Cubic Mo6SiGe from first principles

This crystal was derived from Mo3Pt (Pm-3n) by replacing Pt by Ge, then making a 2 + 2 superlattice of Ge and Si (111) planes.

VASP relaxed the cell in LDA, with PBE PAW potentials (Si, Ge_d, Mo_sv), a 500 eV cutoff, Gaussian smearing of 0.1 eV. A copy was also relaxed with the machine-learned potential PET-OMat-S.

Computing times, on virtual CPUs of a shared server
Method | k-points | One run
LDA (VASP) | 5×5×5 | 4 min on 1 CPU
PET-OMat-S | n/a | under 1 s on 1 CPU
One run is the wall time to compute the 16-atom cell from scratch, at fixed geometry with those k-points, plus any analysis of its bands, orbitals and charges, which differs between methods.

The density of states is a broadened average over interpolated bands, and can be 20% or more from the value at the Fermi level itself.

The crystal is cubic (F4132). Its primitive cell in POSCAR format:
Mo6SiGe
1.0
-6.8775 0 0
3.4388 -1.9854 -5.6155
3.4388 -5.9561 0
Mo Si Ge
12 2 2
Direct
0.625 0.6277 0.1223
0.125 0.1223 0.6277
0.8777 0.875 0.375
0.3723 0.375 0.875
0.125 0.6277 0.375
0.625 0.1223 0.875
0.3723 0.875 0.1223
0.8777 0.375 0.6277
0.625 0.875 0.6277
0.125 0.375 0.1223
0.8777 0.6277 0.875
0.3723 0.1223 0.375
0 0 0
0.25 0.75 0.75
0.5 0.5 0.5
0.75 0.25 0.25

Method | Formation energy (eV/atom) | Volume per atom (Å³) | Bulk modulus (GPa) | Density of states within 0.4 eV of E_F (states/eV per atom)
LDA | −0.294 | 14.38 | n/a | 0.45
PET-OMat-S | −0.246 | 14.97 | 234 | n/a

It has no band gap in LDA, and the states at the Fermi level are mainly Mo d.

At 0 K, PET-OMat-S finds no imaginary vibration at the zone centre.